Crystal record: HfTiF8 (P2)

This crystal was derived from HfTiCl8 (P2; itself made from HfCl4 by substitution) by replacing Cl by F.

Method
PBE+D3(BJ): plane-wave DFT (GPAW), gave the structure
SevenNet-l3i5+D3(BJ): machine-learned potential, relaxed for itself

Computing times, on virtual CPUs of a shared server
Method | k-points | One run
PBE+D3(BJ) (GPAW) | 5×4×5 | 6.1 min on 2 CPUs
SevenNet-l3i5+D3(BJ) | n/a | under 1 s on 1 CPU
One run is the wall time to compute the 10-atom cell from scratch, at fixed geometry with those k-points, plus any analysis of its bands, orbitals and charges, which differs between methods.

Structure
The crystal is monoclinic (P2). Its primitive cell in fractional coordinates:
a, b, c = 5.111, 6.01, 5.084 Å; α, β, γ = 90°, 109.58°, 90°
F 0.2526 0.5879 0.2818
F 0.7474 0.5879 0.7182
F 0.7628 0.882 0.2386
F 0.2372 0.882 0.7614
F 0.7267 0.134 0.7364
F 0.2733 0.134 0.2636
F 0.7341 0.3968 0.2892
F 0.2659 0.3968 0.7108
Ti 0.5 0.3174 0.5
Hf 0 0.681 0.5

Hf has 6 F at 1.90 to 2.22 Å; Ti has 6 F at 1.75 to 2.13 Å.

Properties
Method | Band gap (eV) | Formation energy (eV/atom) | Volume per atom (Å³) | Bulk modulus (GPa)
PBE+D3(BJ) | 4.63 | −3.438 | 14.71 | n/a
SevenNet-l3i5+D3(BJ) | n/a | −3.534 | 14.60 | 15

In PBE+D3(BJ) the gap is nearly direct; the valence edge is mainly F p; the conduction edge is mainly Ti d.

Stability
At 0 K, SevenNet-l3i5+D3(BJ) finds no imaginary vibration in a supercell of 80 atoms.